Relaxed structures: SrCoGaO6

The Ga and Co atoms of SrCoGaO6 were arranged in different patterns on the sites that they share. All patterns used one cell of 18 atoms with 4 of these sites, and the atoms and the lattice relaxed.

SrCoGaO6 (P312), spin-polarized, relaxed in PBEsol (VASP):
{"group": "P312", "cell": {"a": 5.005, "c": 5.311}, "sites": [["Co", "1d", "1/3", "2/3", 0.5], ["Ga", "1b", 0, 0, 0.5], ["O", "6l", 0.0604, 0.3554, 0.6991], ["Sr", "1e", "2/3", "1/3", 0]]}

SrCoGaO6 (P-31c), spin-polarized, relaxed in PBEsol (VASP):
{"group": "P-31c", "cell": {"a": 5.007, "c": 10.618}, "sites": [["Co", "2d", "1/3", "2/3", 0.75], ["Ga", "2c", "1/3", "2/3", 0.25], ["O", "12i", 0.0222, 0.3939, 0.8496], ["Sr", "2b", 0, 0, 0]]}

SrCoGaO6 (P-31m), spin-polarized, relaxed in PBEsol (VASP):
{"group": "P-31m", "cell": {"a": 4.888, "c": 10.974}, "sites": [["Co", "2d", "1/3", "2/3", 0.5], ["Ga", "2c", "1/3", "2/3", 0], ["O", "6k", 0, 0.38, 0.5911], ["O", "6k", 0, 0.4078, 0.1139], ["Sr", "2e", 0, 0, 0.2449]]}
